Magnetic moments of YMn3Si2 (P6/mmm)

The starting structure is that of YCo3Ga2 (P6/mmm), with Co replaced by Mn, and Ga replaced by Si.

Method
VASP relaxed the atoms and the lattice in PBE, with PBE PAW potentials (Si, Mn_pv, Y_sv), a 520 eV cutoff, Gaussian smearing of 0.1 eV and 4×4×7 k-points along the computed cell's own vectors. The spins are collinear and spin–orbit coupling is left out, so no moment has an orbital part. An atom's moment is the part within a sphere round it, so the atoms' moments needn't add up to the cell's. In a test, such moments on V to Ni lay typically 0.2 to 0.4 μB from measured ordered moments. In a test, a search of spin orders like the one below ended with antiparallel spins for three in four known antiferromagnets, and with parallel ones for seven in eight ferromagnets.

Computing times, on virtual CPUs of a shared Intel Xeon server
Method | k-points | Work | Runs | Total CPU time
PBE (VASP) | 4×4×7 | 1 cell of 18 atoms, relaxed | 5 | 4.1 h
A total includes any relaxation, mostly from another method's geometry, and further runs for band edges, spin states, other properties or references, whose cells and meshes can differ.

A machine-learned potential finds that the relaxed structure, once disturbed, distorts and gains about 127 meV per atom or more. The PBE formation energy is against the pure elements, each relaxed by the same method, and has no fitted corrections. In a test on known compounds, such values lay typically 0.05 eV per atom from measured enthalpies, and over 0.18 in one case of ten. It doesn't show whether the crystal is stable against other compounds.

Structure
The crystal is hexagonal, P6/mmm (No. 191), with a = 9.039 Å, c = 3.782 Å. These and the sites are of the conventional cell, and the computed one has 18 atoms.

Element | Site | Position | Spin moment in PBE (μB)
Si | 6k | 0, 0.3277, 1/2 | −0.08
Mn | 3f | 0, 1/2, 0 | 1.39
Mn | 6l | 0.1772, 0.3545, 0 | 1.93
Y | 1a | 0, 0, 0 | −0.06
Y | 2d | 1/3, 2/3, 1/2 | −0.21

Results
Property | Method and value
Net spin moment of the 18-atom cell | PBE gives 14.61 μB
Formation energy | PBE gives −0.346 eV/atom
Volume | PBE gives 14.87 Å³ per atom

In PBE the state given has parallel spins, and no gap or one of under 0.1 eV. Its spins started with sizes of 4 μB on Mn. The crystal was first relaxed from a start with parallel spins, and two other patterns of signs were then tried at that geometry. The first state is the one given. The nearest other had antiparallel spins that don't cancel, with a net moment of 9.18 μB for this cell, and lay 7 meV per atom of Mn above it. So small a difference leaves the true order open. The relaxation kept the symmetry of the atoms and their starting spins. Any distortions of under 0.02 Å were then averaged out.